Crystal record: Sr2CdF6 (Cmce)

Sr2CdF6 was modelled from Sr2CuF6 (Cmce) by replacing Cu by Cd.

Structure relaxed by PBEsol in the program GPAW. Also run on that structure: G0W0@r2SCAN (VASP). Relaxed separately: the machine-learned potential SevenNet-0.

Computing times, on virtual CPUs of a shared Intel Xeon server
Method | k-points | One run
PBEsol (GPAW) | 4×4×4 | 3.4 min on 4 CPUs
r2SCAN (Quantum ESPRESSO) | 4×4×4 | not given
r2SCANh (VASP) | 2×2×2 | not given
HSE06 (VASP) | 2×2×2 | not given
G0W0@r2SCAN (VASP) | 2×2×2 | not given
evGW0@r2SCAN (VASP) | 2×2×2 | not given
SevenNet-0 | n/a | under 1 s on 1 CPU
One run is the wall time to compute the 18-atom cell from scratch, at fixed geometry with those k-points, plus any analysis of its bands, orbitals and charges, which differs between methods.

The G0W0@r2SCAN gap is rough, as its basis and k-mesh aren't fully converged.

The crystal is orthorhombic (Cmce). Its primitive cell in extended XYZ format, in Å:
18
Lattice="8.485 0 2.8243 8.485 0 -2.8243 0 5.6494 0" pbc="T T T"
F 12.728 1.412 1.401
F 4.243 4.237 -1.401
F 12.728 4.237 -1.401
F 4.243 1.412 1.401
F 9.817 1.292 1.536
F 7.153 4.358 -1.536
F 7.153 4.117 1.288
F 9.817 1.533 -1.288
F 9.817 4.358 -1.536
F 7.153 1.292 1.536
F 7.153 1.533 -1.288
F 9.817 4.117 1.288
Cd 0 0 0
Cd 8.485 2.825 0
Sr 5.706 0 0
Sr 11.264 0 0
Sr 2.779 2.825 0
Sr 14.191 2.825 0

At 0 K, SevenNet-0 finds a vibration that is very soft or unstable.

Property | Method and value
Band gap (eV) | PBEsol gives 4.46, G0W0@r2SCAN gives 7.91
Formation energy (eV/atom) | PBEsol gives −3.326
Volume per atom (Å³) | PBEsol gives 15.04, SevenNet-0 gives 16.14
Bulk modulus (GPa) | SevenNet-0 gives 56
Harmonic-mean electron mass (m_e) | PBEsol gives 0.622

In PBEsol the gap is direct; the valence edge is mainly F p. The self-consistent evGW0@r2SCAN in the program VASP gives a band gap of 8.36 eV. TASK in the program GPAW has no result, as it didn't converge within the allowed steps.